BeFe2Si (P4/mmm)

This crystal was built from BeCo2Si (P4/mmm) by replacing Co by Fe.

Structure relaxed by r2SCAN in our DFT code. Relaxed separately: the hybrid HSE06 (our DFT code), PBEsol (our DFT code) and the machine-learned potential PET-OMat-S.

Computing times, on virtual CPUs of a shared Intel Xeon server
Method | k-points | One run
r2SCAN (our DFT code) | 14×14×7 | 2.1 min on 1 CPU
r2SCAN (VASP) | 14×14×7 | not given
PBEsol (our DFT code) | 14×14×7 | 78 s on 1 CPU
r2SCAN+SOC (VASP) | 14×14×7 | not given
r2SCAN+rVV10 (VASP) | 14×14×7 | not given
HSE06 (our DFT code) | 11×11×6 | 1.9 min on 4 CPUs
RPA@PBEsol (VASP) | n/a | not given
PET-OMat-S | n/a | under 1 s on 1 CPU
PBEsol+DMFT (w2dynamics) | 24×24×12 | not given
One run is the wall time to compute the 4-atom cell from scratch, at fixed geometry with those k-points, plus any analysis of its bands, orbitals and charges, which differs between methods. The RPA's time for a cell covers about twenty starts of its program, on the primitive cell and several k-meshes, which count as one run. DMFT's k-points and times are for primitive cells, which can have fewer atoms, and one run covers its bands and all the iterations of its loop.

r2SCAN: This metal's phonons change too much with the k-mesh or smearing to give. r2SCAN tends to overstate a metal's moments. HSE06 tends to make a metal's bands too wide and its moments too large, so a GGA is often nearer to measurement. The density of states is a broadened average over interpolated bands, and can be 20% or more from the value at the Fermi level itself. Bulk BeFe2Si was computed with parallel spins. At its relaxed geometry under PBEsol, the lower of two antiparallel starts ends within 15 meV per magnetic atom, so the true order is left open.

{"space_group": "P4/mmm (No. 123)", "abc_angstrom": [2.708, 2.708, 5.197], "angles": [90, 90, 90], "sites": [["Be", "1a", 0, 0, 0], ["Si", "1b", 0, 0, 0.5], ["Fe", "2h", 0.5, 0.5, 0.2415]]}

At 0 K, r2SCAN finds no imaginary vibration at the zone centre, though HSE06 finds it unstable against strain. The RPA's numerical error is about 5 meV per atom in a crystal with a clear gap and 15 in one without (40 in a magnetic metal), or at times three times that, so it doesn't resolve smaller differences. Its formation energies count from magnetic elements whose own energies can be 0.1 to 0.2 eV per atom off. In RPA@PBEsol (VASP), at the r2SCAN geometry and so with some strain energy, this crystal's formation energy from the elements is −0.205 eV/atom.

Formation energy (eV/atom): r2SCAN gives −0.093, PBEsol gives −0.420, PET-OMat-S gives −0.334
Spin moment per atom (μB): r2SCAN gives 0.33, HSE06 gives 1.27, PBEsol gives 0.29
Volume per atom (Å³): r2SCAN gives 9.53, PBEsol gives 9.47, PET-OMat-S gives 9.76
Bulk modulus (GPa): r2SCAN gives 233, PBEsol gives 233, PET-OMat-S gives 201
Density of states at E_F (states/eV per atom): r2SCAN gives 0.73, HSE06 gives 0.37, PBEsol gives 0.87
Shear modulus (GPa): r2SCAN gives 122, PBEsol gives 134, PET-OMat-S gives 106

It has no band gap in r2SCAN, and the states at the Fermi level are mainly Fe d. It has none in HSE06 either. The hybrid HSE12s in our DFT code has no result, as it relaxes the crystal to another structure. Dynamical mean-field theory (PBEsol+DMFT in w2dynamics; U = 6.6 eV and J = 0.82 eV on Fe d) describes the paramagnet at 600 K. Such results depend on U and J. The paramagnet is a Fermi liquid. It has a mass enhancement of 1.5 and no large unscreened d moment.